Relaxed structures: AlSBr

In AlSBr, one Al atom in 12 was replaced by Mg, Ge or Cd. All runs used one cell of 36 atoms, in which the atoms and the lattice relaxed.

AlSBr (C2/m), relaxed in r2SCAN+D3(BJ):
{"group": "C2/m", "cell": {"a": 14.02, "b": 3.694, "c": 6.678, "beta": 115.18}, "sites": [["Al", "4i", 0.1747, 0, 0.0452], ["Br", "4i", 0.1118, 0, 0.3039], ["S", "4i", 0.1431, 0.5, 0.8228]]}

AlSBr (C2/m), relaxed in rVV10:
{"group": "C2/m", "cell": {"a": 14.062, "b": 3.727, "c": 6.649, "beta": 115.91}, "sites": [["Al", "4i", 0.1734, 0, 0.0452], ["Br", "4i", 0.1112, 0, 0.3097], ["S", "4i", 0.1417, 0.5, 0.8183]]}

Mg substituting for Al in AlSBr (C2/m), 1 in 12, spin-polarized, relaxed in r2SCAN+D3(BJ):
36
Lattice="4.6376 -5.5793 5.5125 -4.6376 -5.5793 -5.5125 9.1924 -5.5793 -7.2083" pbc="T T T"
Br 4.888 -11.159 -11.113
Br 1.474 -7.439 -8.07
S 4.635 -9.301 -7.748
Al 6.876 -13.01 -7.152
Al 6.876 -9.307 -7.152
Al 7.182 -5.579 -6.77
Al 4.592 -11.159 -6.405
Al 4.58 -7.437 -6.402
Al 0.047 -7.439 -6.317
S 6.84 -11.159 -5.819
S 6.771 -14.755 -5.683
S 6.771 -7.562 -5.683
Br 10.131 -13.039 -5.512
Br 10.131 -9.278 -5.512
S -0.013 -9.309 -4.967
S 0.196 -5.579 -4.983
Br 3.124 -7.423 -4.653
Br 3.204 -11.159 -4.629
Br 6.112 -9.299 -2.557
Br 6.057 -5.579 -2.573
S 9.273 -7.437 -2.236
S 9.497 -11.159 -2.148
Br -0.899 -7.454 -1.701
Br -0.899 -3.704 -1.701
S 2.501 -9.211 -1.43
S 2.409 -5.579 -1.371
S 2.501 -1.947 -1.43
Al 9.218 -9.301 -0.89
Al 4.685 -9.299 -0.805
Al 4.656 -5.579 -0.808
Mg 1.291 -11.159 -0.648
Al 2.378 -7.438 -0.041
Al 2.378 -3.721 -0.041
S 4.625 -7.429 0.546
Br 7.762 -9.315 0.859
Br 3.61 -5.579 3.794

Mg substituting for Al in AlSBr (C2/m), 1 in 12, spin-polarized, relaxed in rVV10:
36
Lattice="4.6125 -5.623 5.4156 -4.6125 -5.623 -5.4156 9.2835 -5.623 -7.2003" pbc="T T T"
Br 5.055 -11.246 -10.971
Br 1.55 -7.499 -8.012
S 4.704 -9.373 -7.738
Al 6.977 -13.112 -7.139
Al 6.977 -9.38 -7.139
Al 7.263 -5.623 -6.763
Al 4.641 -11.246 -6.378
Al 4.627 -7.495 -6.377
Al 0.101 -7.478 -6.228
S 6.918 -11.246 -5.785
S 6.854 -14.877 -5.655
S 6.854 -7.615 -5.655
Br 10.179 -13.136 -5.503
Br 10.179 -9.356 -5.503
S 0.025 -9.379 -4.873
S 0.247 -5.623 -4.874
Br 3.241 -11.246 -4.568
Br 3.185 -7.488 -4.573
Br 6.162 -9.37 -2.596
Br 6.113 -5.623 -2.618
S 9.317 -7.496 -2.322
S 9.521 -11.246 -2.239
Br -0.885 -7.505 -1.733
Br -0.885 -3.741 -1.733
S 2.507 -9.279 -1.471
S 2.507 -1.967 -1.471
S 2.417 -5.623 -1.405
Al 9.239 -9.374 -0.961
Al 4.713 -9.391 -0.813
Al 4.692 -5.623 -0.824
Mg 1.344 -11.246 -0.633
Al 2.364 -7.497 -0.06
Al 2.364 -3.749 -0.06
S 4.638 -7.49 0.543
Br 7.798 -9.381 0.843
Br 3.602 -5.623 3.681

Ge substituting for Al in AlSBr (C2/m), 1 in 12, spin-polarized, relaxed in r2SCAN+D3(BJ):
36
Lattice="4.7405 -5.5823 5.5712 -4.7405 -5.5823 -5.5712 9.1565 -5.5823 -7.0856" pbc="T T T"
Br 5.296 -11.165 -10.683
Br 1.348 -7.436 -8.064
S 4.587 -9.303 -7.641
Al 6.837 -13.025 -7.084
Al 6.837 -9.304 -7.084
Al -0.145 -7.469 -6.377
Al 4.543 -11.165 -6.297
Al 4.537 -7.44 -6.305
S 6.784 -14.878 -5.724
S 6.793 -11.165 -5.74
S 6.784 -7.452 -5.724
Ge -2.662 -5.582 -5.664
Br 10.075 -13.035 -5.354
Br 10.075 -9.294 -5.354
S -0.314 -5.582 -5.067
S -0.149 -9.305 -4.992
Br 3.109 -11.165 -4.562
Br 3.082 -7.423 -4.589
Br 6.088 -9.311 -2.493
Br 6.084 -5.582 -2.499
S 9.355 -11.165 -2.085
S 9.327 -7.443 -2.07
Br -0.89 -7.446 -1.735
Br -0.89 -3.718 -1.735
Al 11.587 -11.165 -1.476
S 2.397 -9.151 -1.466
S 2.397 -2.013 -1.466
S 2.4 -5.582 -1.359
Al 4.595 -9.278 -0.806
Al 4.646 -5.582 -0.766
Al 9.277 -9.306 -0.734
Al 2.348 -7.411 -0.008
Al 2.348 -3.754 -0.008
S 4.592 -7.442 0.58
Br 7.823 -9.324 0.983
Br 3.916 -5.582 3.906

Ge substituting for Al in AlSBr (C2/m), 1 in 12, spin-polarized, relaxed in rVV10:
36
Lattice="4.7093 -5.6282 5.4778 -4.7093 -5.6282 -5.4778 9.2372 -5.6282 -7.0867" pbc="T T T"
Br 5.297 -11.256 -10.546
Br 1.429 -7.498 -8.032
S 4.644 -9.378 -7.63
Al 6.926 -13.132 -7.075
Al 6.926 -9.381 -7.075
Al 4.587 -11.256 -6.27
Al -0.068 -7.514 -6.305
Al 4.58 -7.502 -6.277
S 6.857 -14.995 -5.69
S 6.868 -11.256 -5.713
S 6.857 -7.518 -5.69
Ge -2.656 -5.628 -5.557
Br 10.133 -13.144 -5.351
Br 10.133 -9.369 -5.351
S -0.21 -5.628 -4.965
S -0.098 -9.381 -4.914
Br 3.137 -11.256 -4.507
Br 3.112 -7.482 -4.529
Br 6.139 -9.387 -2.555
Br 6.137 -5.628 -2.562
S 9.392 -11.256 -2.167
S 9.353 -7.506 -2.152
Br -0.869 -7.507 -1.756
Br -0.869 -3.749 -1.756
Al 11.652 -11.256 -1.542
S 2.411 -9.235 -1.507
S 2.411 -2.022 -1.507
S 2.409 -5.628 -1.4
Al 4.641 -9.37 -0.827
Al 9.29 -9.383 -0.799
Al 4.686 -5.628 -0.799
Al 2.341 -7.474 -0.034
Al 2.341 -3.782 -0.034
S 4.611 -7.504 0.563
Br 7.822 -9.403 0.948
Br 3.916 -5.628 3.805

Cd substituting for Al in AlSBr (C2/m), 1 in 12, spin-polarized, relaxed in r2SCAN+D3(BJ):
36
Lattice="4.644 -5.5901 5.5066 -4.644 -5.5901 -5.5066 9.2511 -5.5901 -7.2419" pbc="T T T"
Br 4.865 -11.18 -11.027
Br 1.511 -7.455 -8.09
S 4.659 -9.32 -7.768
Al 6.903 -13.038 -7.184
Al 6.903 -9.322 -7.184
Al 7.205 -5.59 -6.779
Al 4.628 -11.18 -6.426
Al 4.603 -7.453 -6.424
Al 0.079 -7.471 -6.343
S 6.878 -11.18 -5.855
S 6.791 -14.776 -5.705
S 6.791 -7.585 -5.705
Br 10.212 -13.085 -5.573
Br 10.212 -9.276 -5.573
S 0.02 -9.327 -4.968
S 0.175 -5.59 -5.025
Br 3.139 -7.432 -4.679
Br 3.243 -11.18 -4.647
Br 6.155 -9.315 -2.583
Br 6.081 -5.59 -2.589
S 9.303 -7.45 -2.261
S 9.525 -11.18 -2.167
Br -0.923 -7.468 -1.693
Br -0.923 -3.712 -1.693
S 2.548 -9.168 -1.502
S 2.548 -2.012 -1.502
S 2.445 -5.59 -1.381
Al 9.247 -9.317 -0.918
Al 4.723 -9.299 -0.836
Al 4.694 -5.59 -0.812
Cd 1.422 -11.18 -0.557
Al 2.417 -7.443 -0.051
Al 2.417 -3.737 -0.051
S 4.664 -7.443 0.538
Br 7.783 -9.338 0.828
Br 3.578 -5.59 3.831

Cd substituting for Al in AlSBr (C2/m), 1 in 12, spin-polarized, relaxed in rVV10:
36
Lattice="4.6201 -5.6267 5.4056 -4.6201 -5.6267 -5.4056 9.3459 -5.6267 -7.2292" pbc="T T T"
Br 5.084 -11.253 -10.795
Br 1.579 -7.505 -8.028
S 4.733 -9.378 -7.737
Al 7.013 -13.122 -7.171
Al 7.013 -9.384 -7.171
Al 7.241 -5.627 -6.836
Al 4.686 -11.253 -6.376
Al 4.666 -7.501 -6.379
Al 0.099 -7.494 -6.268
S 6.969 -11.253 -5.813
S 6.904 -14.897 -5.69
S 6.904 -7.61 -5.69
Br 10.265 -13.162 -5.559
Br 10.265 -9.345 -5.559
S 0.048 -9.379 -4.877
S 0.101 -5.627 -4.935
Br 3.277 -11.253 -4.573
Br 3.21 -7.478 -4.595
Br 6.199 -9.375 -2.623
Br 6.142 -5.627 -2.628
S 9.541 -11.253 -2.269
S 9.353 -7.502 -2.332
Br -0.909 -7.504 -1.731
Br -0.909 -3.749 -1.731
S 2.524 -9.202 -1.575
S 2.524 -2.051 -1.575
S 2.447 -5.627 -1.427
Al 9.286 -9.379 -0.973
Al 4.719 -9.387 -0.863
Al 4.723 -5.627 -0.831
Cd 1.593 -11.253 -0.42
Al 2.398 -7.491 -0.082
Al 2.398 -3.763 -0.082
S 4.668 -7.501 0.529
Br 7.83 -9.402 0.81
Br 3.641 -5.627 3.73
